Relaxed structures: Y2CdZnAs2O2

In Y2CdZnAs2O2, a fraction x of the Zn atoms was replaced by Mg. Every composition used one cell of 16 atoms with 2 of these sites, and the atoms and the lattice relaxed.

Y2CdZnAs2O2 (P-4m2), relaxed in HSE06:
{"group": "P-4m2", "cell": {"a": 4.014, "c": 9.021}, "sites": [["As", "2g", 0, 0.5, 0.1927], ["Cd", "1a", 0, 0, 0], ["O", "1c", 0.5, 0.5, 0.5], ["O", "1d", 0, 0, 0.5], ["Y", "2g", 0, 0.5, 0.6149], ["Zn", "1b", 0.5, 0.5, 0]]}

Y2CdZnAs2O2 (P-4m2), relaxed in PBEsol:
{"group": "P-4m2", "cell": {"a": 3.976, "c": 8.89}, "sites": [["As", "2g", 0, 0.5, 0.1962], ["Cd", "1a", 0, 0, 0], ["O", "1c", 0.5, 0.5, 0.5], ["O", "1d", 0, 0, 0.5], ["Y", "2g", 0, 0.5, 0.6181], ["Zn", "1b", 0.5, 0.5, 0]]}

Y2CdZnAs2O2 (P-4m2), relaxed in r2SCAN:
{"group": "P-4m2", "cell": {"a": 4.009, "c": 9.024}, "sites": [["As", "2g", 0, 0.5, 0.1926], ["Cd", "1a", 0, 0, 0], ["O", "1c", 0.5, 0.5, 0.5], ["O", "1d", 0, 0, 0.5], ["Y", "2g", 0, 0.5, 0.6164], ["Zn", "1b", 0.5, 0.5, 0]]}

Y2CdZnAs2O2 (P-4m2), relaxed in r2SCAN+D3(BJ)-ATM:
{"group": "P-4m2", "cell": {"a": 3.995, "c": 8.968}, "sites": [["As", "2g", 0, 0.5, 0.1935], ["Cd", "1a", 0, 0, 0], ["O", "1c", 0.5, 0.5, 0.5], ["O", "1d", 0, 0, 0.5], ["Y", "2g", 0, 0.5, 0.6174], ["Zn", "1b", 0.5, 0.5, 0]]}

Y4Cd2MgZnAs4O4 (I-42m), relaxed in PBEsol:
{"group": "I-42m", "cell": {"a": 5.661, "c": 17.823}, "sites": [["As", "8i", 0.2456, 0.2456, 0.5986], ["Cd", "4c", 0, 0.5, 0], ["Mg", "2a", 0, 0, 0], ["O", "4d", 0, 0.5, 0.25], ["O", "4e", 0, 0, 0.2483], ["Y", "8i", 0.2478, 0.2478, 0.308], ["Zn", "2b", 0, 0, 0.5]]}

Y4Cd2MgZnAs4O4 (I-42m), relaxed in r2SCAN:
{"group": "I-42m", "cell": {"a": 5.706, "c": 18.077}, "sites": [["As", "8i", 0.2463, 0.2463, 0.5967], ["Cd", "4c", 0, 0.5, 0], ["Mg", "2a", 0, 0, 0], ["O", "4d", 0, 0.5, 0.25], ["O", "4e", 0, 0, 0.2485], ["Y", "8i", 0.2478, 0.2478, 0.3073], ["Zn", "2b", 0, 0, 0.5]]}

Y4Cd2MgZnAs4O4 (I-42m), relaxed in r2SCAN+D3(BJ)-ATM:
{"group": "I-42m", "cell": {"a": 5.686, "c": 17.966}, "sites": [["As", "8i", 0.2465, 0.2465, 0.5971], ["Cd", "4c", 0, 0.5, 0], ["Mg", "2a", 0, 0, 0], ["O", "4d", 0, 0.5, 0.25], ["O", "4e", 0, 0, 0.2484], ["Y", "8i", 0.2478, 0.2478, 0.3078], ["Zn", "2b", 0, 0, 0.5]]}

Y2CdMgAs2O2 (P-4m2), relaxed in HSE06:
{"group": "P-4m2", "cell": {"a": 4.058, "c": 9.046}, "sites": [["As", "2g", 0, 0.5, 0.1944], ["Cd", "1a", 0, 0, 0], ["Mg", "1b", 0.5, 0.5, 0], ["O", "1c", 0.5, 0.5, 0.5], ["O", "1d", 0, 0, 0.5], ["Y", "2g", 0, 0.5, 0.6119]]}

Y2CdMgAs2O2 (P-4m2), relaxed in PBEsol:
{"group": "P-4m2", "cell": {"a": 4.029, "c": 8.926}, "sites": [["As", "2g", 0, 0.5, 0.1986], ["Cd", "1a", 0, 0, 0], ["Mg", "1b", 0.5, 0.5, 0], ["O", "1c", 0.5, 0.5, 0.5], ["O", "1d", 0, 0, 0.5], ["Y", "2g", 0, 0.5, 0.6142]]}

Y2CdMgAs2O2 (P-4m2), relaxed in r2SCAN:
{"group": "P-4m2", "cell": {"a": 4.06, "c": 9.048}, "sites": [["As", "2g", 0, 0.5, 0.1943], ["Cd", "1a", 0, 0, 0], ["Mg", "1b", 0.5, 0.5, 0], ["O", "1c", 0.5, 0.5, 0.5], ["O", "1d", 0, 0, 0.5], ["Y", "2g", 0, 0.5, 0.613]]}

Y2CdMgAs2O2 (P-4m2), relaxed in r2SCAN+D3(BJ)-ATM:
{"group": "P-4m2", "cell": {"a": 4.045, "c": 8.993}, "sites": [["As", "2g", 0, 0.5, 0.1951], ["Cd", "1a", 0, 0, 0], ["Mg", "1b", 0.5, 0.5, 0], ["O", "1c", 0.5, 0.5, 0.5], ["O", "1d", 0, 0, 0.5], ["Y", "2g", 0, 0.5, 0.614]]}
